Crystal record: MgLi2TiSe4 (I-4)

MgLi2TiSe4 was built from MgAg2TiSe4 (I-4) by replacing Ag by Li.

How was it computed?
Our DFT code relaxed the cell in r2SCAN, with our DFT code's soft PAW datasets, plane waves to 500 eV, Gaussian smearing of 0.02 eV. That geometry also served for G0W0@r2SCAN (VASP). A copy was also relaxed with PBEsol (our DFT code).

Computing times, on virtual CPUs of a shared AMD EPYC server
Method | k-points | One run
r2SCAN (our DFT code) | 6×6×6 | 70 s on 1 CPU
PBEsol (our DFT code) | 6×6×6 | 36 s on 1 CPU
r2SCAN+D3(BJ)-ATM (our DFT code) | 6×6×6 | 83 s on 1 CPU
HSE06 (VASP) | 3×3×3 | not given
G0W0@r2SCAN (VASP) | 4×4×4 | not given
evGW0@r2SCAN (VASP) | 2×2×2 | not given
PBEsol+DMFT (w2dynamics) | 6×6×6 | not given
One run is the wall time to compute the 8-atom cell from scratch, at fixed geometry with those k-points, plus any analysis of its bands, orbitals and charges, which differs between methods. Semilocal runs correct the energies, forces and stresses of HSE06 (VASP) for a coarse k-mesh, and a single run's time leaves them out. DMFT's k-points and times are for primitive cells, which can have fewer atoms, and one run covers its bands and all the iterations of its loop.

The G0W0@r2SCAN gap is rough, as its basis and k-mesh aren't fully converged.

What does the calculation predict?
Property | r2SCAN | G0W0@r2SCAN | PBEsol
Band gap (eV) | 2.20 | 3.66 | 1.86
Formation energy (eV/atom) | −1.348 | n/a | −1.114
Volume per atom (Å³) | 24.95 | n/a | 24.43
Mean static permittivity | 8.3 | n/a | 9.1

In r2SCAN the gap is indirect; the valence edge is mainly Se p; the conduction edge is mainly Ti d. The self-consistent evGW0@r2SCAN in the program VASP gives a band gap of 4.10 eV. Dynamical mean-field theory (PBEsol+DMFT in w2dynamics; U = 3.7 eV and J = 0.57 eV on Ti d; a static U of 3 eV on Se p) describes the paramagnet at 600 K. Such results depend on U and J, and a gap is typically 0.6 eV off. The paramagnet is an insulator, whose states are 5% Ti d just below the gap and 80% just above. It has a gap of about 2.1 eV and no large unscreened d moment.

What is known of its stability?
At 0 K, r2SCAN finds no imaginary vibration at the zone centre.

Where are the atoms?
The crystal is tetragonal (I-4). Its primitive cell in JSON:
{"lattice_angstrom": [[0.0, 5.6666, -4.1963], [0.0, 5.6666, 4.1963], [4.1963, -5.6666, 0.0]], "species": ["Mg", "Ti", "Se", "Se", "Se", "Se", "Li", "Li"], "fractional": [[0.5, 0.5, 0.0], [0.75, 0.25, 0.5], [0.3947, 0.896, 0.0298], [0.104, 0.1338, 0.4987], [0.8662, 0.3649, 0.9702], [0.6351, 0.6053, 0.5013], [0.0, 0.0, 0.0], [0.25, 0.75, 0.5]]}